Computed properties of IrPt3Sn8 (Pm-3m)

IrPt3Sn8 was modelled from PtSn2 (Fm-3m) by replacing 25% of the Pt by Ir in an ordered pattern.

The geometry is from r2SCAN (500 eV cutoff) under symmetry constraints. Values from the hybrid HSE06, PBEsol and the machine-learned potential MACE-MPA-0 follow a separate relaxation.

Computing times, on virtual CPUs of a shared AMD EPYC server
Method | k-points | One run
r2SCAN | 5×5×5 | 34 s on 1 CPU
PBEsol | 5×5×5 | 22 s on 1 CPU
HSE06 | 5×5×5 | 38 s on 8 CPUs
MACE-MPA-0 | n/a | under 1 s on 1 CPU
One run is the wall time to compute the 12-atom cell from scratch, at fixed geometry with those k-points, plus any analysis of its bands, orbitals and charges, which differs between methods.

HSE06 tends to make a metal's bands too wide and its moments too large, so a GGA is often nearer to measurement. The density of states is a broadened average over interpolated bands, and can be 20% or more from the value at the Fermi level itself.

The crystal is cubic, Pm-3m (No. 221), with a = 6.440 Å. Its sites are Sn 8g (0.248, 0.248, 0.248); Ir 1a (0, 0, 0); Pt 3c (0, 1/2, 1/2).

Formation energy (eV/atom): r2SCAN gives −0.418, HSE06 gives −0.503, PBEsol gives −0.452, MACE-MPA-0 gives −0.433
Volume per atom (Å³): r2SCAN gives 22.26, HSE06 gives 22.04, PBEsol gives 22.02, MACE-MPA-0 gives 22.99
Bulk modulus (GPa): HSE06 gives 111, PBEsol gives 113, MACE-MPA-0 gives 86
Density of states within 0.4 eV of E_F (states/eV per atom): r2SCAN gives 0.33, HSE06 gives 0.29, PBEsol gives 0.37
Shear modulus (GPa): PBEsol gives 32, MACE-MPA-0 gives 27
Debye temperature from elasticity (K): PBEsol gives 204, MACE-MPA-0 gives 190

It has no band gap in r2SCAN, and the states at the Fermi level are mainly Sn p and Sn s. It has none in HSE06 either. With 6×6×6 k-points in place of 5×5×5, r2SCAN gives a density of states within 0.4 eV of E_F of 0.28 states/eV per atom.

At 0 K, r2SCAN finds no imaginary vibration at the zone centre.